Relaxed structures: MgZrIrAl

In MgZrIrAl, every Al atom was replaced by Ga or Tl. Each began in the structure of MgZrIrAl, and the atoms and the lattice relaxed within its symmetry.

MgZrIrAl (F-43m), relaxed in SG4 (VASP):
{"group": "F-43m", "cell": {"a": 6.395}, "sites": [["Al", "4d", 0.25, 0.25, 0.75], ["Ir", "4b", 0, 0, 0.5], ["Mg", "4a", 0, 0, 0], ["Zr", "4c", 0.25, 0.25, 0.25]]}

MgZrIrAl (F-43m), relaxed in LDA (GPAW):
{"group": "F-43m", "cell": {"a": 6.337}, "sites": [["Al", "4d", 0.25, 0.25, 0.75], ["Ir", "4b", 0, 0, 0.5], ["Mg", "4a", 0, 0, 0], ["Zr", "4c", 0.25, 0.25, 0.25]]}

MgZrIrAl (F-43m), relaxed in r2SCAN+rVV10 (VASP):
{"group": "F-43m", "cell": {"a": 6.409}, "sites": [["Al", "4d", 0.25, 0.25, 0.75], ["Ir", "4b", 0, 0, 0.5], ["Mg", "4a", 0, 0, 0], ["Zr", "4c", 0.25, 0.25, 0.25]]}

MgZrIrGa (F-43m), relaxed in PBEsol (VASP):
{"group": "F-43m", "cell": {"a": 6.372}, "sites": [["Ga", "4d", 0.25, 0.25, 0.75], ["Ir", "4b", 0, 0, 0.5], ["Mg", "4a", 0, 0, 0], ["Zr", "4c", 0.25, 0.25, 0.25]]}

MgZrIrGa (F-43m), relaxed in SG4 (VASP):
{"group": "F-43m", "cell": {"a": 6.373}, "sites": [["Ga", "4d", 0.25, 0.25, 0.75], ["Ir", "4b", 0, 0, 0.5], ["Mg", "4a", 0, 0, 0], ["Zr", "4c", 0.25, 0.25, 0.25]]}

MgZrIrGa (F-43m), relaxed in LDA (GPAW):
{"group": "F-43m", "cell": {"a": 6.314}, "sites": [["Ga", "4d", 0.25, 0.25, 0.75], ["Ir", "4b", 0, 0, 0.5], ["Mg", "4a", 0, 0, 0], ["Zr", "4c", 0.25, 0.25, 0.25]]}

MgZrIrGa (F-43m), relaxed in HSE06 (VASP):
{"group": "F-43m", "cell": {"a": 6.392}, "sites": [["Ga", "4d", 0.25, 0.25, 0.75], ["Ir", "4b", 0, 0, 0.5], ["Mg", "4a", 0, 0, 0], ["Zr", "4c", 0.25, 0.25, 0.25]]}

MgZrIrTl (F-43m), relaxed in PBEsol (VASP):
{"group": "F-43m", "cell": {"a": 6.602}, "sites": [["Ir", "4b", 0, 0, 0.5], ["Mg", "4a", 0, 0, 0], ["Tl", "4d", 0.25, 0.25, 0.75], ["Zr", "4c", 0.25, 0.25, 0.25]]}

MgZrIrTl (F-43m), relaxed in SG4 (VASP):
{"group": "F-43m", "cell": {"a": 6.6}, "sites": [["Ir", "4b", 0, 0, 0.5], ["Mg", "4a", 0, 0, 0], ["Tl", "4d", 0.25, 0.25, 0.75], ["Zr", "4c", 0.25, 0.25, 0.25]]}

MgZrIrTl (F-43m), relaxed in LDA (GPAW):
{"group": "F-43m", "cell": {"a": 6.532}, "sites": [["Ir", "4b", 0, 0, 0.5], ["Mg", "4a", 0, 0, 0], ["Tl", "4d", 0.25, 0.25, 0.75], ["Zr", "4c", 0.25, 0.25, 0.25]]}

MgZrIrTl (F-43m), relaxed in r2SCAN+rVV10 (VASP):
{"group": "F-43m", "cell": {"a": 6.622}, "sites": [["Ir", "4b", 0, 0, 0.5], ["Mg", "4a", 0, 0, 0], ["Tl", "4d", 0.25, 0.25, 0.75], ["Zr", "4c", 0.25, 0.25, 0.25]]}

MgZrIrTl (F-43m), relaxed in HSE06 (VASP):
{"group": "F-43m", "cell": {"a": 6.619}, "sites": [["Ir", "4b", 0, 0, 0.5], ["Mg", "4a", 0, 0, 0], ["Tl", "4d", 0.25, 0.25, 0.75], ["Zr", "4c", 0.25, 0.25, 0.25]]}

MgZrIrTl (F-43m), held on the lattice of MgZrIrAl, relaxed in r2SCAN (VASP):
{"group": "F-43m", "cell": {"a": 6.42}, "sites": [["Ir", "4b", 0, 0, 0.5], ["Mg", "4a", 0, 0, 0], ["Tl", "4d", 0.25, 0.25, 0.75], ["Zr", "4c", 0.25, 0.25, 0.25]]}

MgZrIrTl (F-43m), held on the lattice of MgZrIrAl, relaxed in PBEsol (VASP):
{"group": "F-43m", "cell": {"a": 6.395}, "sites": [["Ir", "4b", 0, 0, 0.5], ["Mg", "4a", 0, 0, 0], ["Tl", "4d", 0.25, 0.25, 0.75], ["Zr", "4c", 0.25, 0.25, 0.25]]}

MgZrIrTl (F-43m), held on the lattice of MgZrIrAl, relaxed in SG4 (VASP):
{"group": "F-43m", "cell": {"a": 6.395}, "sites": [["Ir", "4b", 0, 0, 0.5], ["Mg", "4a", 0, 0, 0], ["Tl", "4d", 0.25, 0.25, 0.75], ["Zr", "4c", 0.25, 0.25, 0.25]]}

MgZrIrTl (F-43m), held on the lattice of MgZrIrAl, relaxed in LDA (GPAW):
{"group": "F-43m", "cell": {"a": 6.337}, "sites": [["Ir", "4b", 0, 0, 0.5], ["Mg", "4a", 0, 0, 0], ["Tl", "4d", 0.25, 0.25, 0.75], ["Zr", "4c", 0.25, 0.25, 0.25]]}

MgZrIrTl (F-43m), held on the lattice of MgZrIrAl, relaxed in HSE06 (VASP):
{"group": "F-43m", "cell": {"a": 6.404}, "sites": [["Ir", "4b", 0, 0, 0.5], ["Mg", "4a", 0, 0, 0], ["Tl", "4d", 0.25, 0.25, 0.75], ["Zr", "4c", 0.25, 0.25, 0.25]]}
